Computed properties of LiPdGaCl6 (P-31c)

This crystal was modelled from LiPdGaF6 (P-31c) by replacing F by Cl.

Method
We optimised the atoms and lattice with plane-wave r2SCAN in VASP, keeping the symmetry. For comparison we relaxed it with PBEsol (Quantum ESPRESSO) and the machine-learned potential PET-MAD-S 1.6.

Computing times, on virtual CPUs of a shared Intel Xeon server
Method | k-points | One run
r2SCAN (VASP) | 6×6×3 | not given
PBEsol (Quantum ESPRESSO) | 6×6×3 | 2.8 min on 8 CPUs
MS2 (VASP) | 6×6×3 | not given
PET-MAD-S 1.6 | n/a | under 1 s on 1 CPU
One run is the wall time to compute the 18-atom cell from scratch, at fixed geometry with those k-points, plus any analysis of its bands, orbitals and charges, which differs between methods.

The density of states is a broadened average over interpolated bands, and can be 20% or more from the value at the Fermi level itself.

Structure
Trigonal, P-31c (No. 163), with a = 6.133 Å, c = 11.081 Å
Li 2d (2/3, 1/3, 1/4)
Cl 12i (0.0136, 0.3480, 0.3721)
Ga 2c (1/3, 2/3, 1/4)
Pd 2b (0, 0, 0)

Properties
Formation energy (eV/atom): r2SCAN gives −1.101, PBEsol gives −0.973, PET-MAD-S 1.6 gives −1.131
Volume per atom (Å³): r2SCAN gives 20.05, PBEsol gives 19.54, PET-MAD-S 1.6 gives 19.92
Density of states within 0.4 eV of E_F (states/eV per atom): r2SCAN gives 0.50, PBEsol gives 0.48

It has no band gap in r2SCAN, and the states at the Fermi level are mainly Pd d and Cl p.

Stability
At 0 K, PET-MAD-S 1.6 finds it unstable, with imaginary vibration at the zone centre (down to 74i cm⁻¹).